Relaxed structures: Pt3Zn2

The outermost plane of Pt on both faces of a (0001) film of Pt3Zn2 was replaced by Ni, Rh or Ir. The film has 5 atoms in its cell. They relaxed, at the in-plane lattice that an earlier step gave it.

A (0001) film of Pt3Zn2, about 11 Å thick ({111} on the underlying cubic axes), relaxed in PBEsol (our DFT code):
5
Lattice="2.8023 0 0 -1.4011 2.4269 0 0 0 21.2299" pbc="T T F"
Pt 0 0 6.536
Zn 1.401 0.809 8.531
Pt 0 1.618 10.615
Zn 0 0 12.699
Pt 1.401 0.809 14.694

A (0001) film of Pt3Zn2, about 11 Å thick ({111} on the underlying cubic axes), relaxed in r2SCAN (our DFT code):
5
Lattice="2.8023 0 0 -1.4011 2.4269 0 0 0 21.2299" pbc="T T F"
Pt 0 0 6.52
Zn 1.401 0.809 8.52
Pt 0 1.618 10.615
Zn 0 0 12.71
Pt 1.401 0.809 14.71

A (0001) film of Pt3Zn2, about 11 Å thick ({111} on the underlying cubic axes), relaxed in SCAN+rVV10 (VASP):
5
Lattice="2.8023 0 0 -1.4011 2.4269 0 0 0 21.2299" pbc="T T F"
Pt 0 0 6.571
Zn 1.401 0.809 8.547
Pt 0 1.618 10.615
Zn 0 0 12.682
Pt 1.401 0.809 14.659

A (0001) film of Pt3Zn2, about 11 Å thick ({111} on the underlying cubic axes), with Ni for the outermost Pt, relaxed in PBEsol (our DFT code):
5
Lattice="2.8023 0 0 -1.4011 2.4269 0 0 0 21.1577" pbc="T T F"
Ni 0 0 6.694
Zn 1.401 0.809 8.478
Pt 0 1.618 10.579
Zn 0 0 12.68
Ni 1.401 0.809 14.464

A (0001) film of Pt3Zn2, about 11 Å thick ({111} on the underlying cubic axes), with Ni for the outermost Pt, relaxed in r2SCAN (our DFT code):
5
Lattice="2.8023 0 0 -1.4011 2.4269 0 0 0 21.1577" pbc="T T F"
Ni 0 0 6.676
Zn 1.401 0.809 8.463
Pt 0 1.618 10.579
Zn 0 0 12.694
Ni 1.401 0.809 14.482

A (0001) film of Pt3Zn2, about 11 Å thick ({111} on the underlying cubic axes), with Ni for the outermost Pt, relaxed in SCAN+rVV10 (VASP):
5
Lattice="2.8023 0 0 -1.4011 2.4269 0 0 0 21.1577" pbc="T T F"
Ni 0 0 6.732
Zn 1.401 0.809 8.498
Pt 0 1.618 10.579
Zn 0 0 12.66
Ni 1.401 0.809 14.426

A (0001) film of Pt3Zn2, about 11 Å thick ({111} on the underlying cubic axes), with Rh for the outermost Pt, relaxed in PBEsol (our DFT code):
5
Lattice="2.8023 0 0 -1.4011 2.4269 0 0 0 21.1577" pbc="T T F"
Rh 0 0 6.523
Zn 1.401 0.809 8.462
Pt 0 1.618 10.579
Zn 0 0 12.696
Rh 1.401 0.809 14.635

A (0001) film of Pt3Zn2, about 11 Å thick ({111} on the underlying cubic axes), with Rh for the outermost Pt, relaxed in r2SCAN (our DFT code):
5
Lattice="2.8023 0 0 -1.4011 2.4269 0 0 0 21.1577" pbc="T T F"
Rh 0 0 6.505
Zn 1.401 0.809 8.447
Pt 0 1.618 10.579
Zn 0 0 12.711
Rh 1.401 0.809 14.653

A (0001) film of Pt3Zn2, about 11 Å thick ({111} on the underlying cubic axes), with Rh for the outermost Pt, relaxed in SCAN+rVV10 (VASP):
5
Lattice="2.8023 0 0 -1.4011 2.4269 0 0 0 21.1577" pbc="T T F"
Rh 0 0 6.542
Zn 1.401 0.809 8.473
Pt 0 1.618 10.579
Zn 0 0 12.685
Rh 1.401 0.809 14.616

A (0001) film of Pt3Zn2, about 11 Å thick ({111} on the underlying cubic axes), with Ir for the outermost Pt, relaxed in PBEsol (our DFT code):
5
Lattice="2.8023 0 0 -1.4011 2.4269 0 0 0 21.1577" pbc="T T F"
Ir 0 0 6.495
Zn 1.401 0.809 8.476
Pt 0 1.618 10.579
Zn 0 0 12.682
Ir 1.401 0.809 14.663

A (0001) film of Pt3Zn2, about 11 Å thick ({111} on the underlying cubic axes), with Ir for the outermost Pt, relaxed in r2SCAN (our DFT code):
5
Lattice="2.8023 0 0 -1.4011 2.4269 0 0 0 21.1577" pbc="T T F"
Ir 0 0 6.481
Zn 1.401 0.809 8.462
Pt 0 1.618 10.579
Zn 0 0 12.695
Ir 1.401 0.809 14.676

A (0001) film of Pt3Zn2, about 11 Å thick ({111} on the underlying cubic axes), with Ir for the outermost Pt, relaxed in SCAN+rVV10 (VASP):
5
Lattice="2.8023 0 0 -1.4011 2.4269 0 0 0 21.1577" pbc="T T F"
Ir 0 0 6.537
Zn 1.401 0.809 8.498
Pt 0 1.618 10.579
Zn 0 0 12.659
Ir 1.401 0.809 14.62
